Crystal record: TiTa2W3 (P2/m)

The starting structure is that of TaW (Cmmm), with 1/3 of the Ta replaced by Ti in one ordered arrangement.

Method
PBE: plane-wave DFT (Quantum ESPRESSO), gave the structure
PET-OMAD-S: machine-learned potential, relaxed for itself
r2SCAN: meta-GGA DFT (GPAW), at the PBE geometry

Computing times, on virtual CPUs of a shared server
Method | k-points | One run
PBE (Quantum ESPRESSO) | 13×8×5 | 3.8 min on 8 CPUs
r2SCAN (GPAW) | 13×8×5 | not given
PET-OMAD-S | n/a | under 1 s on 1 CPU
One run is the wall time to compute the 6-atom cell from scratch, at fixed geometry with those k-points, plus any analysis of its bands, orbitals and charges, which differs between methods.

The density of states is a broadened average over interpolated bands, and can be 20% or more from the value at the Fermi level itself.

Structure
{"space_group": "P2/m (No. 10)", "abc_angstrom": [2.801, 4.538, 7.9], "angles": [90, 90.48, 90], "sites": [["Ti", "1c", 0, 0, 0.5], ["Ta", "2m", 0.3345, 0, 0.1693], ["W", "2n", 0.6597, 0.5, 0.3369], ["W", "1b", 0, 0.5, 0]]}

Properties
Method | Formation energy (eV/atom) | Volume per atom (Å³) | Bulk modulus (GPa) | Density of states at E_F (states/eV per atom)
PBE | −0.039 | 16.74 | n/a | 0.99
PET-OMAD-S | −0.032 | 16.24 | 216 | n/a
r2SCAN | n/a | n/a | n/a | 0.90

It has no band gap in PBE, and the states at the Fermi level are mainly W d, Ti d and Ta d.

Stability
At 0 K, PET-OMAD-S finds no imaginary vibration in a supercell of 48 atoms.